Relaxed structures: Cs2PdI6

In Cs2PdI6, every Cs atom was replaced by Li or Na. Each began in the structure of Cs2PdI6, and the atoms and the lattice relaxed within its symmetry.

Cs2PdI6 (I4/mmm), relaxed in r2SCAN+rVV10 (VASP):
{"group": "I4/mmm", "cell": {"a": 8.968, "c": 9.06}, "sites": [["Cs", "4d", 0, 0.5, 0.25], ["I", "4e", 0, 0, 0.34], ["I", "8h", 0.209, 0.209, 0], ["Pd", "2a", 0, 0, 0]]}

Li2PdI6 (I4/mmm), unstable to distortion according to a learned potential, relaxed in PBEsol (Quantum ESPRESSO):
{"group": "I4/mmm", "cell": {"a": 8.392, "c": 8.566}, "sites": [["I", "4e", 0, 0, 0.3252], ["I", "8h", 0.2222, 0.2222, 0], ["Li", "4d", 0, 0.5, 0.25], ["Pd", "2a", 0, 0, 0]]}

Na2PdI6 (I4/mmm), unstable to distortion according to a learned potential, relaxed in PBEsol (Quantum ESPRESSO):
{"group": "I4/mmm", "cell": {"a": 8.476, "c": 8.638}, "sites": [["I", "4e", 0, 0, 0.327], ["I", "8h", 0.2201, 0.2201, 0], ["Na", "4d", 0, 0.5, 0.25], ["Pd", "2a", 0, 0, 0]]}

Na2PdI6 (I4/mmm), unstable to distortion according to a learned potential, relaxed in r2SCAN+rVV10 (VASP):
{"group": "I4/mmm", "cell": {"a": 8.615, "c": 8.717}, "sites": [["I", "4e", 0, 0, 0.3316], ["I", "8h", 0.2175, 0.2175, 0], ["Na", "4d", 0, 0.5, 0.25], ["Pd", "2a", 0, 0, 0]]}
